Relaxed structures: YScN2

One point defect at a time was put into YScN2: Y-on-Sc antisite (site 2 of 2); Y vacancy (site 1 of 2); Y interstitial. The perfect cell has 32 atoms. Its lattice was held, and the atoms relaxed.

A neutral Y-on-Sc antisite (site 2 of 2) in YScN2 (C2/m), 32-atom cell, relaxed in r2SCAN:
32
Lattice="5.2481 -2.3659 0.0117 1.0684 2.3659 8.4186 -5.2481 -7.0976 -0.0117" pbc="T T T"
Y -1.589 -7.097 0.537
N -1.587 -4.73 0.587
Y -1.584 -2.365 0.554
N 3.649 -2.366 0.597
N 0.598 -7.093 1.625
Y 0.531 -4.716 1.644
Y 0.525 -0.015 1.649
N 0.56 -2.37 1.688
N -2.638 -7.107 2.706
Sc -2.617 -4.712 2.694
N 2.661 -4.727 2.738
Sc 2.604 -2.381 2.713
Y -0.519 -7.098 3.711
N -0.547 -4.672 3.743
Sc -0.546 -2.363 3.706
N 4.697 -2.428 3.763
N -3.571 -4.722 4.684
Sc 1.623 -4.705 4.718
N 1.625 -2.372 4.677
Sc 1.611 -0.03 4.725
Sc -1.562 -4.703 5.708
N -1.599 -2.361 5.68
Sc 3.697 -2.388 5.73
N 3.611 -0.015 5.749
N 0.505 -4.73 6.725
N 0.495 -0.002 6.729
Y 0.547 -7.096 6.78
Y 0.544 -2.367 6.76
N -2.587 -4.73 7.817
N 2.663 -2.368 7.831
Y 2.651 -4.729 7.864
Y 2.644 -0.002 7.865

A neutral Y-on-Sc antisite (site 2 of 2) in YScN2 (C2/m), 32-atom cell, relaxed in PBEsol:
32
Lattice="5.2096 -2.3481 0.0112 1.0597 2.3481 8.3568 -5.2096 -7.0442 -0.0112" pbc="T T T"
Y -1.574 -7.043 0.534
N -1.574 -4.694 0.58
Y -1.57 -2.348 0.552
N 3.623 -2.348 0.59
N 0.595 -7.041 1.613
Y 0.533 -4.682 1.63
Y 0.524 -0.013 1.633
N 0.557 -2.352 1.677
N -2.616 -7.051 2.684
Sc -2.592 -4.678 2.673
N 2.644 -4.69 2.716
Sc 2.591 -2.364 2.691
Y -0.512 -7.045 3.684
N -0.541 -4.639 3.716
N 4.663 -2.409 3.734
Sc -0.536 -2.345 3.679
N 1.61 -2.353 4.643
N -3.546 -4.686 4.65
Sc 1.606 -4.673 4.683
Sc 1.592 -0.029 4.69
N -1.589 -2.344 5.639
Sc -1.554 -4.669 5.671
Sc 3.661 -2.367 5.69
N 3.582 -0.015 5.709
Y 0.537 -7.043 6.733
N 0.5 -4.694 6.675
Y 0.534 -2.349 6.713
N 0.49 -0.002 6.679
N -2.57 -4.696 7.761
Y 2.629 -4.693 7.802
N 2.641 -2.351 7.775
Y 2.619 -0.002 7.809

A neutral Y vacancy (site 1 of 2) in YScN2 (C2/m), 32-atom cell, relaxed in r2SCAN:
31
Lattice="5.2481 -2.3659 0.0117 1.0684 2.3659 8.4186 -5.2481 -7.0976 -0.0117" pbc="T T T"
Y -1.529 -7.153 0.543
Y -1.557 -2.31 0.502
N -1.581 -4.727 0.595
N 3.555 -2.373 0.829
N 0.588 -7.109 1.642
Y 0.551 -4.731 1.645
Y 0.525 -0.005 1.628
N 0.527 -2.358 1.708
N -2.595 -7.078 2.726
N 2.672 -4.755 2.744
Sc -2.602 -4.746 2.666
Sc 2.611 -2.348 2.742
N -0.529 -4.768 3.746
Sc -0.544 -2.381 3.713
Sc -0.519 -7.079 3.811
N 4.697 -2.325 3.795
N -3.602 -4.721 4.545
Sc 1.586 -4.831 4.741
N 1.583 -2.376 4.671
Sc 1.554 0.106 4.734
N 3.508 0.027 5.625
Sc -1.573 -4.779 5.732
N -1.617 -2.414 5.661
Sc 3.711 -2.29 5.737
N 0.524 -4.618 6.699
Y 0.539 -2.366 6.748
N 0.48 -0.112 6.722
Y 2.624 -4.803 7.812
N 2.691 -2.349 7.812
Y 2.693 0.055 7.801
N -2.415 -4.747 7.864

A neutral Y vacancy (site 1 of 2) in YScN2 (C2/m), 32-atom cell, relaxed in PBEsol:
31
Lattice="5.2096 -2.3481 0.0112 1.0597 2.3481 8.3568 -5.2096 -7.0442 -0.0112" pbc="T T T"
Y -1.519 -7.096 0.54
Y -1.544 -2.295 0.5
N -1.571 -4.691 0.592
N 3.53 -2.355 0.82
N 0.582 -7.055 1.634
Y 0.549 -4.695 1.631
Y 0.524 -0.005 1.615
N 0.525 -2.34 1.694
Sc -2.579 -4.709 2.647
N -2.574 -7.026 2.706
N 2.653 -4.717 2.723
Sc 2.596 -2.333 2.72
N -0.524 -4.73 3.718
Sc -0.534 -2.361 3.684
Sc -0.51 -7.027 3.778
N 4.665 -2.311 3.764
N -3.576 -4.685 4.516
N 1.57 -2.357 4.637
Sc 1.572 -4.787 4.703
Sc 1.543 0.097 4.696
N -1.608 -2.391 5.621
N 3.482 0.026 5.585
Sc -1.567 -4.74 5.689
Sc 3.68 -2.28 5.695
N 0.515 -4.585 6.65
Y 0.53 -2.348 6.701
N 0.475 -0.109 6.675
Y 2.669 0.051 7.745
Y 2.6 -4.763 7.756
N -2.402 -4.711 7.806
N 2.67 -2.333 7.757

A neutral Y interstitial in YScN2 (C2/m), 32-atom cell, relaxed in r2SCAN:
33
Lattice="5.2481 -2.3659 0.0117 1.0684 2.3659 8.4186 -5.2481 -7.0976 -0.0117" pbc="T T T"
Y -1.553 -2.452 0.632
Y -1.582 -7.08 0.669
N -1.586 -4.771 0.667
N 3.649 -2.409 0.703
Y 0.536 -0.025 1.638
N 0.563 -7.151 1.751
Y 0.524 -4.829 1.759
N 0.573 -2.437 1.785
Sc 2.712 -2.518 2.745
N -2.575 -7.17 2.757
N 2.693 -4.775 2.785
Sc -2.634 -4.748 2.768
Sc -0.521 -7.16 3.748
Sc -0.54 -2.414 3.663
N -0.54 -4.708 3.804
N 4.74 -2.493 3.756
Sc 1.502 -0.497 4.433
N 1.517 -6.899 4.647
Sc 1.652 -4.732 4.745
N 1.649 -2.492 4.699
Sc -1.222 -4.309 5.713
N -1.522 -2.309 5.748
N 3.689 -0.268 5.666
Sc 3.764 -2.438 5.758
Y -3.058 -5.924 6.091
N 0.532 -4.654 6.797
N 0.515 -0.009 6.79
Y 0.199 -6.88 6.94
Y 0.645 -2.33 6.884
N -2.604 -4.746 7.862
Y 2.665 -4.748 7.943
N 2.7 -2.436 7.943
Y 2.658 -0.212 8.268

A neutral Y interstitial in YScN2 (C2/m), 32-atom cell, relaxed in PBEsol:
33
Lattice="5.2096 -2.3481 0.0112 1.0597 2.3481 8.3568 -5.2096 -7.0442 -0.0112" pbc="T T T"
Y -1.537 -2.43 0.629
Y -1.564 -7.029 0.661
N -1.572 -4.734 0.663
N 3.623 -2.391 0.701
Y 0.535 -0.028 1.625
N 0.563 -7.098 1.737
Y 0.527 -4.792 1.741
N 0.572 -2.419 1.776
N -2.553 -7.117 2.735
Sc -2.608 -4.717 2.745
Sc 2.69 -2.496 2.724
N 2.674 -4.74 2.766
Sc -0.534 -2.396 3.642
Sc -0.518 -7.109 3.717
N 4.701 -2.473 3.726
N -0.533 -4.674 3.774
Sc 1.486 -0.483 4.405
N 1.501 -6.848 4.609
Sc 1.636 -4.697 4.712
N 1.633 -2.473 4.666
N 3.658 -0.267 5.621
Sc -1.219 -4.283 5.676
Sc 3.725 -2.42 5.719
N -1.514 -2.291 5.706
Y -3.039 -5.879 6.05
N 0.53 -4.617 6.748
N 0.501 -0.006 6.739
Y 0.636 -2.31 6.834
Y 0.196 -6.833 6.887
N -2.578 -4.71 7.807
Y 2.646 -4.714 7.884
N 2.681 -2.419 7.882
Y 2.638 -0.206 8.203
